SrSnTi2O6 (R3)

SrSnTi2O6 was modelled from SrSnHf2O6 (R3; itself made from SnHfO3 by substitution) by replacing Hf by Ti.

The geometry is from r2SCAN (VASP, 520 eV cutoff) under symmetry constraints. Single-point runs followed with G0W0@HSE06 (VASP). Values from PBEsol (VASP) follow a separate relaxation.

Computing times, on virtual CPUs of a shared Intel Xeon server
Method | k-points | One run
r2SCAN (VASP) | 5×5×5 | 4 min on 1 CPU
PBEsol (VASP) | 5×5×5 | 1.9 min on 1 CPU
v2-sregTM (VASP) | 5×5×5 | 3.8 min on 1 CPU
DD-r2SCANH (VASP) | 3×3×3 | 5.6 min on 6 CPUs
HSE06 (VASP) | 3×3×3 | 5.2 min on 16 CPUs
G0W0@HSE06 (VASP) | 2×2×2 | 6.9 min on 12 CPUs
evGW0@r2SCAN (VASP) | 2×2×2 | 5 min on 8 CPUs
G0W0+BSE (VASP) | 5×5×5 | 12 min on 16 CPUs
One run is the wall time to compute the 10-atom cell from scratch, at fixed geometry with those k-points, plus any analysis of its bands, orbitals and charges, which differs between methods. One run of DD-r2SCANH (VASP) leaves out the run for its permittivity. Semilocal runs correct the energies, forces and stresses of HSE06 (VASP) for a coarse k-mesh, and a single run's time leaves them out. The time of a method with +BSE in its name includes its semilocal bands and screening, but not the run whose gap it borrows.

The G0W0@HSE06 gap is rough, as its basis and k-mesh aren't fully converged.

Property | Method and value
Band gap (eV) | r2SCAN gives 2.31, G0W0@HSE06 gives 4.09, PBEsol gives 1.91
Formation energy (eV/atom) | r2SCAN gives −2.945, PBEsol gives −2.774
Volume per atom (Å³) | r2SCAN gives 14.33, PBEsol gives 13.89
Mean static permittivity | PBEsol gives 23.9
Bulk modulus (GPa) | r2SCAN gives 75, PBEsol gives 83
Harmonic-mean hole mass (m_e) | r2SCAN gives 1.00, PBEsol gives 1.15

In r2SCAN the gap is indirect; the valence edge is mainly O p and Sn s; the conduction edge is mainly Ti d. The self-consistent evGW0@r2SCAN in the program VASP gives a band gap of 4.24 eV. The machine-learned potential MACE-MPA-0 disagrees on the volume per atom, giving 15.65 Å³. Excitons were added by the Bethe-Salpeter equation (G0W0+BSE, in VASP), on r2SCAN bands moved rigidly to the gap of G0W0@HSE06. In tests, such excitons' binding energies lay 10 to 90% above those of published calculations. The ions are held still. In a polar crystal their screening weakens the real binding, at times severalfold if it is well under 1 eV. The equation's k-mesh and limited bands can put its refractive index 5% off, or 10% near the absorption edge. Too narrow a borrowed gap puts the excitons too low by as much, and an index too high. In G0W0+BSE, the lowest direct exciton's binding energy is 0.50 eV, the lowest bright exciton's energy is 3.76 eV and the mean refractive index at 589 nm is 2.25. The binding energy counts from the smallest direct gap, and that exciton is dark or weak.

At 0 K, PBEsol finds no imaginary vibration at the zone centre.

The crystal is trigonal (R3). Its primitive cell in extended XYZ format, in Å:
10
Lattice="2.6059 4.5136 0 -2.6059 4.5136 0 0 -3.009 6.0926" pbc="T T T"
O -0.626 1.493 5.081
O 1.626 3.225 5.081
O 0.974 1.64 1.166
O -1 4.309 5.081
O -1.672 2.85 1.166
O 0.699 4.537 1.166
Sr 0 6.018 3.652
Sn 0 0 2.035
Ti 0 3.009 6.009
Ti 0 3.009 0.027